GdCr2Si2 (I4/mmm)

The starting structure is Materials Project mp-610787.

How was it computed?
PBEsol: plane-wave DFT (our DFT code), gave the structure
HSE06: hybrid DFT (our DFT code), at the PBEsol geometry
PET-OMat-S: machine-learned potential, relaxed for itself

Computing times, on virtual CPUs of a shared AMD EPYC server
Method | k-points | One run
PBEsol (our DFT code) | 11×11×11 | 58 s on 1 CPU
mBEEF (VASP) | 11×11×11 | not given
r2SCAN (VASP) | 11×11×11 | not given
HSE06 (our DFT code) | 10×10×10 | 29 s on 16 CPUs
PET-OMat-S | n/a | under 1 s on 1 CPU
PBEsol+DMFT (w2dynamics) | 10×10×10 | not given
One run is the wall time to compute the 5-atom cell from scratch, at fixed geometry with those k-points, plus any analysis of its bands, orbitals and charges, which differs between methods. DMFT's k-points and times are for primitive cells, which can have fewer atoms, and one run covers its bands and all the iterations of its loop.

PBEsol: Without U the 4f levels lie too near the Fermi level. HSE06: An open 4f shell can settle in one of several states, which need not be the lowest. HSE06 tends to make a metal's bands too wide and its moments too large, so a GGA is often nearer to measurement. The density of states is a broadened average over interpolated bands, and can be 20% or more from the value at the Fermi level itself. Bulk GdCr2Si2 was computed with parallel spins. At its relaxed geometry under PBEsol, one antiparallel start ends within 15 meV per magnetic atom, so the true order is left open.

What does the calculation predict?
Formation energy (eV/atom): PBEsol gives −0.444, PET-OMat-S gives −0.457
Spin moment per atom (μB): PBEsol gives 1.59, HSE06 gives 2.70
Volume per atom (Å³): PBEsol gives 15.48, PET-OMat-S gives 16.45
Density of states at E_F (states/eV per atom): PBEsol gives 0.94, HSE06 gives 0.31

It has no band gap in PBEsol, and the states at the Fermi level are mainly Cr d. It has none in HSE06 either. Dynamical mean-field theory (PBEsol+DMFT in w2dynamics; U = 4.5 eV and J = 0.7 eV on Cr d; no 4f states) describes the paramagnet at 600 K. Such results depend on U and J. The paramagnet is a metal whose quasiparticles are damped, so its mass enhancement is rough. It has a mass enhancement of 2.1 and unscreened d moments of up to 1.1 μB.

What is known of its stability?
At 0 K, PET-OMat-S finds it unstable against strain.

Where are the atoms?
The crystal is tetragonal (I4/mmm). Its primitive cell in JSON:
{"lattice_angstrom": [[0.0, -3.8076, 0.0], [-3.8076, 0.0, 0.0], [1.9038, -1.9038, -5.3386]], "species": ["Si", "Si", "Cr", "Cr", "Gd"], "fractional": [[0.3843, 0.6157, 0.2315], [0.6157, 0.3843, 0.7685], [0.75, 0.75, 0.5], [0.25, 0.25, 0.5], [0.0, 0.0, 0.0]]}